Relaxed structures: W2RuCo5

A uniaxial stress strained W2RuCo5 along [010]. Positive strain is tensile. Indices refer to the conventional cell of the ordered crystal (Amm2). On the hexagonal axes of the simpler crystal in which Co and Ru aren't told apart, [010] is of the type <11-20>. The atoms and the rest of the lattice relaxed, so that the only stress is the imposed one.

W2RuCo5 (Amm2), relaxed in PBEsol (VASP):
{"group": "Amm2", "cell": {"a": 4.093, "b": 5.127, "c": 8.875}, "sites": [["Co", "2b", 0.5, 0, 0.8385], ["Co", "4d", 0, 0.2426, 0.9183], ["Co", "4e", 0.5, 0.248, 0.079], ["Ru", "2a", 0, 0, 0.1601], ["W", "2a", 0, 0, 0.6683], ["W", "2b", 0.5, 0, 0.3384]]}

W2RuCo5 (Amm2), relaxed in LDA (SIESTA):
{"group": "Amm2", "cell": {"a": 4.065, "b": 5.096, "c": 8.816}, "sites": [["Co", "2b", 0.5, 0, 0.8385], ["Co", "4d", 0, 0.2425, 0.9183], ["Co", "4e", 0.5, 0.2482, 0.0789], ["Ru", "2a", 0, 0, 0.16], ["W", "2a", 0, 0, 0.6682], ["W", "2b", 0.5, 0, 0.3388]]}

W2RuCo5 (Amm2), -3% uniaxial strain along [010], relaxed in r2SCAN (VASP):
{"group": "Amm2", "cell": {"a": 4.137, "b": 4.99, "c": 8.997}, "sites": [["Co", "2b", 0.5, 0, 0.8385], ["Co", "4d", 0, 0.2435, 0.9194], ["Co", "4e", 0.5, 0.2484, 0.0777], ["Ru", "2a", 0, 0, 0.1603], ["W", "2a", 0, 0, 0.6703], ["W", "2b", 0.5, 0, 0.3368]]}

W2RuCo5 (Amm2), -3% uniaxial strain along [010], relaxed in PBEsol (VASP):
{"group": "Amm2", "cell": {"a": 4.12, "b": 4.974, "c": 8.96}, "sites": [["Co", "2b", 0.5, 0, 0.8385], ["Co", "4d", 0, 0.2438, 0.9193], ["Co", "4e", 0.5, 0.2483, 0.078], ["Ru", "2a", 0, 0, 0.16], ["W", "2a", 0, 0, 0.6703], ["W", "2b", 0.5, 0, 0.3366]]}

W2RuCo5 (Amm2), -3% uniaxial strain along [010], relaxed in LDA (SIESTA):
{"group": "Amm2", "cell": {"a": 4.092, "b": 4.942, "c": 8.902}, "sites": [["Co", "2b", 0.5, 0, 0.8383], ["Co", "4d", 0, 0.2437, 0.9193], ["Co", "4e", 0.5, 0.2484, 0.078], ["Ru", "2a", 0, 0, 0.16], ["W", "2a", 0, 0, 0.6701], ["W", "2b", 0.5, 0, 0.337]]}

W2RuCo5 (Amm2), -1.5% uniaxial strain along [010], relaxed in r2SCAN (VASP):
{"group": "Amm2", "cell": {"a": 4.124, "b": 5.067, "c": 8.954}, "sites": [["Co", "2b", 0.5, 0, 0.8385], ["Co", "4d", 0, 0.2429, 0.9189], ["Co", "4e", 0.5, 0.2483, 0.0782], ["Ru", "2a", 0, 0, 0.1603], ["W", "2a", 0, 0, 0.6693], ["W", "2b", 0.5, 0, 0.3377]]}

W2RuCo5 (Amm2), -1.5% uniaxial strain along [010], relaxed in PBEsol (VASP):
{"group": "Amm2", "cell": {"a": 4.106, "b": 5.051, "c": 8.917}, "sites": [["Co", "2b", 0.5, 0, 0.8385], ["Co", "4d", 0, 0.2432, 0.9188], ["Co", "4e", 0.5, 0.2481, 0.0785], ["Ru", "2a", 0, 0, 0.1601], ["W", "2a", 0, 0, 0.6692], ["W", "2b", 0.5, 0, 0.3376]]}

W2RuCo5 (Amm2), -1.5% uniaxial strain along [010], relaxed in LDA (SIESTA):
{"group": "Amm2", "cell": {"a": 4.079, "b": 5.019, "c": 8.859}, "sites": [["Co", "2b", 0.5, 0, 0.8384], ["Co", "4d", 0, 0.2431, 0.9188], ["Co", "4e", 0.5, 0.2483, 0.0785], ["Ru", "2a", 0, 0, 0.1601], ["W", "2a", 0, 0, 0.6691], ["W", "2b", 0.5, 0, 0.3379]]}

W2RuCo5 (Amm2), +1.5% uniaxial strain along [010], relaxed in r2SCAN (VASP):
{"group": "Amm2", "cell": {"a": 4.097, "b": 5.222, "c": 8.869}, "sites": [["Co", "2b", 0.5, 0, 0.8387], ["Co", "4d", 0, 0.2416, 0.9179], ["Co", "4e", 0.5, 0.2484, 0.0791], ["Ru", "2a", 0, 0, 0.1602], ["W", "2a", 0, 0, 0.6676], ["W", "2b", 0.5, 0, 0.3393]]}

W2RuCo5 (Amm2), +1.5% uniaxial strain along [010], relaxed in PBEsol (VASP):
{"group": "Amm2", "cell": {"a": 4.08, "b": 5.204, "c": 8.832}, "sites": [["Co", "2b", 0.5, 0, 0.8387], ["Co", "4d", 0, 0.2418, 0.9178], ["Co", "4e", 0.5, 0.248, 0.0795], ["Ru", "2a", 0, 0, 0.16], ["W", "2a", 0, 0, 0.6674], ["W", "2b", 0.5, 0, 0.3393]]}

W2RuCo5 (Amm2), +1.5% uniaxial strain along [010], relaxed in LDA (SIESTA):
{"group": "Amm2", "cell": {"a": 4.051, "b": 5.171, "c": 8.775}, "sites": [["Co", "2b", 0.5, 0, 0.8387], ["Co", "4d", 0, 0.2419, 0.9178], ["Co", "4e", 0.5, 0.2484, 0.0794], ["Ru", "2a", 0, 0, 0.1599], ["W", "2a", 0, 0, 0.6674], ["W", "2b", 0.5, 0, 0.3395]]}

W2RuCo5 (Amm2), +3% uniaxial strain along [010], relaxed in r2SCAN (VASP):
{"group": "Amm2", "cell": {"a": 4.083, "b": 5.299, "c": 8.826}, "sites": [["Co", "2b", 0.5, 0, 0.839], ["Co", "4d", 0, 0.2406, 0.9174], ["Co", "4e", 0.5, 0.2488, 0.0795], ["Ru", "2a", 0, 0, 0.1601], ["W", "2a", 0, 0, 0.6668], ["W", "2b", 0.5, 0, 0.3401]]}

W2RuCo5 (Amm2), +3% uniaxial strain along [010], relaxed in PBEsol (VASP):
{"group": "Amm2", "cell": {"a": 4.065, "b": 5.281, "c": 8.789}, "sites": [["Co", "2b", 0.5, 0, 0.8389], ["Co", "4d", 0, 0.2407, 0.9173], ["Co", "4e", 0.5, 0.2482, 0.0799], ["Ru", "2a", 0, 0, 0.1599], ["W", "2a", 0, 0, 0.6666], ["W", "2b", 0.5, 0, 0.3402]]}

W2RuCo5 (Amm2), +3% uniaxial strain along [010], relaxed in LDA (SIESTA):
{"group": "Amm2", "cell": {"a": 4.037, "b": 5.248, "c": 8.731}, "sites": [["Co", "2b", 0.5, 0, 0.839], ["Co", "4d", 0, 0.241, 0.9172], ["Co", "4e", 0.5, 0.2487, 0.0799], ["Ru", "2a", 0, 0, 0.1597], ["W", "2a", 0, 0, 0.6667], ["W", "2b", 0.5, 0, 0.3404]]}

W2RuCo5 (Amm2), +3% uniaxial strain along [010], other dimensions held, relaxed in r2SCAN (VASP):
{"group": "Amm2", "cell": {"a": 4.11, "b": 5.299, "c": 8.912}, "sites": [["Co", "2b", 0.5, 0, 0.8387], ["Co", "4d", 0, 0.2412, 0.9177], ["Co", "4e", 0.5, 0.249, 0.0792], ["Ru", "2a", 0, 0, 0.1604], ["W", "2a", 0, 0, 0.6674], ["W", "2b", 0.5, 0, 0.3397]]}

W2RuCo5 (Amm2), +3% uniaxial strain along [010], other dimensions held, relaxed in PBEsol (VASP):
{"group": "Amm2", "cell": {"a": 4.093, "b": 5.281, "c": 8.875}, "sites": [["Co", "2b", 0.5, 0, 0.8387], ["Co", "4d", 0, 0.2413, 0.9176], ["Co", "4e", 0.5, 0.2485, 0.0796], ["Ru", "2a", 0, 0, 0.1601], ["W", "2a", 0, 0, 0.6671], ["W", "2b", 0.5, 0, 0.3397]]}

W2RuCo5 (Amm2), +3% uniaxial strain along [010], other dimensions held, relaxed in LDA (SIESTA):
{"group": "Amm2", "cell": {"a": 4.066, "b": 5.248, "c": 8.815}, "sites": [["Co", "2b", 0.5, 0, 0.8386], ["Co", "4d", 0, 0.2415, 0.9176], ["Co", "4e", 0.5, 0.2489, 0.0796], ["Ru", "2a", 0, 0, 0.16], ["W", "2a", 0, 0, 0.6672], ["W", "2b", 0.5, 0, 0.3399]]}
